Relaxed structures: Sc3Al2BN6

In Sc3Al2BN6, every Sc atom was replaced by Ga or Y. Each began in the structure of Sc3Al2BN6, and the atoms and the lattice relaxed within its symmetry.

Sc3Al2BN6 (P3m1), unstable to distortion according to a learned potential, relaxed in PBE (VASP):
{"group": "P3m1", "cell": {"a": 3.263, "c": 15.536}, "sites": [["Al", "1a", 0, 0, 0.1557], ["Al", "1c", "2/3", "1/3", 0.6879], ["B", "1a", 0, 0, 0.8426], ["N", "1a", 0, 0, 0.2767], ["N", "1a", 0, 0, 0.6507], ["N", "1a", 0, 0, 0.9363], ["N", "1c", "2/3", "1/3", 0.1184], ["N", "1c", "2/3", "1/3", 0.462], ["N", "1c", "2/3", "1/3", 0.811], ["Sc", "1a", 0, 0, 0.5129], ["Sc", "1c", "2/3", "1/3", 0.3255], ["Sc", "1c", "2/3", "1/3", 0.9803]]}

Sc3Al2BN6 (P3m1), unstable to distortion according to a learned potential, relaxed in rSCAN (VASP):
{"group": "P3m1", "cell": {"a": 3.245, "c": 15.429}, "sites": [["Al", "1a", 0, 0, 0.1555], ["Al", "1c", "2/3", "1/3", 0.6882], ["B", "1a", 0, 0, 0.8428], ["N", "1a", 0, 0, 0.2761], ["N", "1a", 0, 0, 0.6512], ["N", "1a", 0, 0, 0.9364], ["N", "1c", "2/3", "1/3", 0.1186], ["N", "1c", "2/3", "1/3", 0.4618], ["N", "1c", "2/3", "1/3", 0.811], ["Sc", "1a", 0, 0, 0.513], ["Sc", "1c", "2/3", "1/3", 0.3251], ["Sc", "1c", "2/3", "1/3", 0.9802]]}

Ga3Al2BN6 (P3m1), unstable to distortion according to a learned potential, relaxed in PBE (VASP):
{"group": "P3m1", "cell": {"a": 3.095, "c": 15.125}, "sites": [["Al", "1a", 0, 0, 0.1595], ["Al", "1c", "2/3", "1/3", 0.6801], ["B", "1a", 0, 0, 0.8411], ["Ga", "1a", 0, 0, 0.5088], ["Ga", "1c", "2/3", "1/3", 0.3323], ["Ga", "1c", "2/3", "1/3", 0.9881], ["N", "1a", 0, 0, 0.2843], ["N", "1a", 0, 0, 0.6386], ["N", "1a", 0, 0, 0.9415], ["N", "1c", "2/3", "1/3", 0.1178], ["N", "1c", "2/3", "1/3", 0.4614], ["N", "1c", "2/3", "1/3", 0.8064]]}

Y3Al2BN6 (P3m1), unstable to distortion according to a learned potential, relaxed in PBE (VASP):
{"group": "P3m1", "cell": {"a": 3.422, "c": 16.321}, "sites": [["Al", "1a", 0, 0, 0.1547], ["Al", "1c", "2/3", "1/3", 0.6954], ["B", "1a", 0, 0, 0.8407], ["N", "1a", 0, 0, 0.2684], ["N", "1a", 0, 0, 0.6606], ["N", "1a", 0, 0, 0.9285], ["N", "1c", "2/3", "1/3", 0.1202], ["N", "1c", "2/3", "1/3", 0.4618], ["N", "1c", "2/3", "1/3", 0.8113], ["Y", "1a", 0, 0, 0.5188], ["Y", "1c", "2/3", "1/3", 0.3218], ["Y", "1c", "2/3", "1/3", 0.9778]]}

Y3Al2BN6 (P3m1), unstable to distortion according to a learned potential, relaxed in rSCAN (VASP):
{"group": "P3m1", "cell": {"a": 3.399, "c": 16.254}, "sites": [["Al", "1a", 0, 0, 0.1546], ["Al", "1c", "2/3", "1/3", 0.6958], ["B", "1a", 0, 0, 0.8408], ["N", "1a", 0, 0, 0.2677], ["N", "1a", 0, 0, 0.6611], ["N", "1a", 0, 0, 0.9284], ["N", "1c", "2/3", "1/3", 0.1203], ["N", "1c", "2/3", "1/3", 0.4616], ["N", "1c", "2/3", "1/3", 0.8112], ["Y", "1a", 0, 0, 0.5191], ["Y", "1c", "2/3", "1/3", 0.3215], ["Y", "1c", "2/3", "1/3", 0.9779]]}

Ga3Al2BN6 (P3m1), held on the lattice of Sc3Al2BN6, relaxed in PBE (VASP):
{"group": "P3m1", "cell": {"a": 3.263, "c": 15.536}, "sites": [["Al", "1a", 0, 0, 0.1589], ["Al", "1c", "2/3", "1/3", 0.6798], ["B", "1a", 0, 0, 0.8435], ["Ga", "1a", 0, 0, 0.5078], ["Ga", "1c", "2/3", "1/3", 0.3312], ["Ga", "1c", "2/3", "1/3", 0.9866], ["N", "1a", 0, 0, 0.2845], ["N", "1a", 0, 0, 0.6391], ["N", "1a", 0, 0, 0.9422], ["N", "1c", "2/3", "1/3", 0.118], ["N", "1c", "2/3", "1/3", 0.4619], ["N", "1c", "2/3", "1/3", 0.8066]]}
